Relaxed structures: Mg5In2Sn2

Films of Mg5In2Sn2 with (001) faces were cut to different thicknesses. Each has the bulk's composition, and bare surfaces. Indices refer to the conventional cell of the ordered crystal (C2/m). The in-plane lattice was held at the bulk's, and all atoms relaxed.

Mg5In2Sn2 (C2/m), relaxed in PBEsol:
{"group": "C2/m", "cell": {"a": 15.799, "b": 4.484, "c": 6.162, "beta": 99.88}, "sites": [["In", "4i", 0.1937, 0, 0.6014], ["Mg", "2a", 0, 0, 0], ["Mg", "4i", 0.0897, 0.5, 0.3383], ["Mg", "4i", 0.1992, 0, 0.1143], ["Sn", "4i", 0.1016, 0.5, 0.8348]]}

The (001) surface of Mg5In2Sn2 (C2/m), 6.2 Å film, relaxed in r2SCAN:
9
Lattice="8.226 0.0266 0 -1.2447 4.3242 0 0 0 17.939" pbc="T T F"
In 4.538 3.647 6.344
Mg 1.594 2.8 7.17
Sn 6.804 1.959 7.683
Mg 3.952 1.138 8.357
Mg 1.093 0.315 8.969
Mg 5.215 3.842 9.582
Sn 2.363 3.021 10.256
Mg 7.573 2.18 10.769
In 4.629 1.333 11.595

The (001) surface of Mg5In2Sn2 (C2/m), 6.2 Å film, relaxed in PBEsol:
9
Lattice="8.2097 0.0293 0 -1.2408 4.3106 0 0 0 17.939" pbc="T T F"
In 4.53 3.638 6.384
Mg 1.586 2.79 7.146
Sn 6.805 1.959 7.7
Mg 3.946 1.136 8.338
Mg 1.091 0.314 8.969
Mg 5.204 3.832 9.601
Sn 2.345 3.009 10.239
Mg 7.565 2.178 10.793
In 4.621 1.33 11.555

The (001) surface of Mg5In2Sn2 (C2/m), 12.4 Å film, relaxed in r2SCAN:
18
Lattice="8.226 0.0266 0 -1.2447 4.3242 0 0 0 24.115" pbc="T T F"
In 4.519 3.642 6.643
Mg 1.569 2.793 7.118
Sn 6.843 1.97 7.858
Mg 3.906 1.124 8.378
Mg 1.019 0.293 8.902
Mg 5.143 3.822 9.731
Sn 2.176 2.968 10.15
Mg 7.598 2.187 10.942
In 4.438 1.278 11.483
In 5.821 4.017 12.632
Mg 2.662 3.107 13.173
Sn -0.143 2.3 13.965
Mg 5.117 1.473 14.384
Mg 2.259 0.65 15.213
Mg 6.354 4.17 15.737
Sn 3.417 3.325 16.257
Mg 0.464 2.475 16.997
In 5.741 1.653 17.472

The (001) surface of Mg5In2Sn2 (C2/m), 12.4 Å film, relaxed in PBEsol:
18
Lattice="8.2097 0.0293 0 -1.2408 4.3106 0 0 0 24.115" pbc="T T F"
In 4.521 3.635 6.688
Mg 1.563 2.784 7.122
Sn 6.846 1.971 7.879
Mg 3.903 1.124 8.379
Mg 1.026 0.295 8.935
Mg 5.131 3.811 9.744
Sn 2.174 2.96 10.156
Mg 7.587 2.184 10.955
In 4.435 1.277 11.481
In 5.806 4.005 12.634
Mg 2.654 3.098 13.16
Sn -0.143 2.293 13.959
Mg 5.11 1.471 14.371
Mg 2.246 0.647 15.18
Mg 6.338 4.158 15.736
Sn 3.395 3.311 16.236
Mg 0.468 2.469 16.993
In 5.72 1.647 17.427

The (001) surface of Mg5In2Sn2 (C2/m), 18.5 Å film, relaxed in r2SCAN:
27
Lattice="8.226 0.0266 0 -1.2447 4.3242 0 0 0 30.291" pbc="T T F"
In 4.562 3.654 6.693
Mg 1.615 2.806 7.141
Sn 6.895 1.985 7.863
Mg 3.968 1.142 8.401
Mg 1.06 0.305 8.937
Mg 5.201 3.838 9.763
Sn 2.225 2.982 10.14
Mg -0.583 2.173 11.016
In 4.473 1.288 11.523
In 5.788 4.007 12.705
Mg 2.595 3.088 13.136
Sn -0.151 2.298 14.098
Mg 5.09 1.465 14.476
Mg 2.186 0.629 15.145
Mg 6.263 4.144 15.815
Sn 3.277 3.285 16.193
Mg 0.531 2.494 17.155
In 5.564 1.602 17.586
In 6.879 4.321 18.768
Mg 3.71 3.409 19.275
Sn 0.902 2.601 20.151
Mg 6.152 1.771 20.528
Mg 3.311 0.953 21.354
Mg 0.404 0.116 21.89
Sn 4.457 3.624 22.428
Mg 1.511 2.776 23.15
In 6.79 1.955 23.598

The (001) surface of Mg5In2Sn2 (C2/m), 18.5 Å film, relaxed in PBEsol:
27
Lattice="8.2097 0.0293 0 -1.2408 4.3106 0 0 0 30.291" pbc="T T F"
In 4.555 3.645 6.733
Mg 1.595 2.793 7.15
Sn 6.884 1.981 7.901
Mg 3.952 1.138 8.406
Mg 1.054 0.303 8.975
Mg 5.18 3.825 9.785
Sn 2.216 2.972 10.151
Mg -0.579 2.167 11.045
In 4.463 1.285 11.528
In 5.773 3.996 12.718
Mg 2.577 3.076 13.133
Sn -0.157 2.289 14.109
Mg 5.083 1.463 14.47
Mg 2.181 0.628 15.145
Mg 6.249 4.133 15.821
Sn 3.279 3.278 16.182
Mg 0.545 2.491 17.158
In 5.559 1.6 17.573
In 6.869 4.311 18.763
Mg 3.701 3.399 19.246
Sn 0.906 2.595 20.14
Mg 6.151 1.771 20.506
Mg 3.309 0.952 21.315
Mg 0.411 0.118 21.885
Sn 4.448 3.614 22.39
Mg 1.527 2.773 23.141
In 6.776 1.951 23.558
